Relaxed structures: SnSi4C5

Hydrostatic pressure was applied to SnSi4C5. The atoms and the lattice relaxed at each pressure.

SnSi4C5 (R3m), at 3 GPa, relaxed in PBE:
{"group": "R3m", "cell": {"a": 3.177, "c": 39.222}, "sites": [["C", "3a", 0, 0, 0.0026], ["C", "3a", 0, 0, 0.1304], ["C", "3a", 0, 0, 0.4], ["C", "3a", 0, 0, 0.6061], ["C", "3a", 0, 0, 0.8596], ["Si", "3a", 0, 0, 0.0823], ["Si", "3a", 0, 0, 0.3517], ["Si", "3a", 0, 0, 0.8127], ["Si", "3a", 0, 0, 0.9544], ["Sn", "3a", 0, 0, 0.55]]}

SnSi4C5 (R3m), at 6 GPa, relaxed in PBE:
{"group": "R3m", "cell": {"a": 3.161, "c": 39.042}, "sites": [["C", "3a", 0, 0, 0.0026], ["C", "3a", 0, 0, 0.1304], ["C", "3a", 0, 0, 0.4], ["C", "3a", 0, 0, 0.6062], ["C", "3a", 0, 0, 0.8596], ["Si", "3a", 0, 0, 0.0823], ["Si", "3a", 0, 0, 0.3517], ["Si", "3a", 0, 0, 0.8126], ["Si", "3a", 0, 0, 0.9544], ["Sn", "3a", 0, 0, 0.5501]]}

SnSi4C5 (R3m), at 9 GPa, relaxed in PBE:
{"group": "R3m", "cell": {"a": 3.147, "c": 38.872}, "sites": [["C", "3a", 0, 0, 0.0026], ["C", "3a", 0, 0, 0.1304], ["C", "3a", 0, 0, 0.4], ["C", "3a", 0, 0, 0.6062], ["C", "3a", 0, 0, 0.8596], ["Si", "3a", 0, 0, 0.0822], ["Si", "3a", 0, 0, 0.3517], ["Si", "3a", 0, 0, 0.8126], ["Si", "3a", 0, 0, 0.9545], ["Sn", "3a", 0, 0, 0.5502]]}

SnSi4C5 (R3m), at 12 GPa, relaxed in PBE:
{"group": "R3m", "cell": {"a": 3.133, "c": 38.711}, "sites": [["C", "3a", 0, 0, 0.1405], ["C", "3a", 0, 0, 0.3938], ["C", "3a", 0, 0, 0.6], ["C", "3a", 0, 0, 0.8696], ["C", "3a", 0, 0, 0.9973], ["Si", "3a", 0, 0, 0.0455], ["Si", "3a", 0, 0, 0.1875], ["Si", "3a", 0, 0, 0.6483], ["Si", "3a", 0, 0, 0.9178], ["Sn", "3a", 0, 0, 0.4497]]}
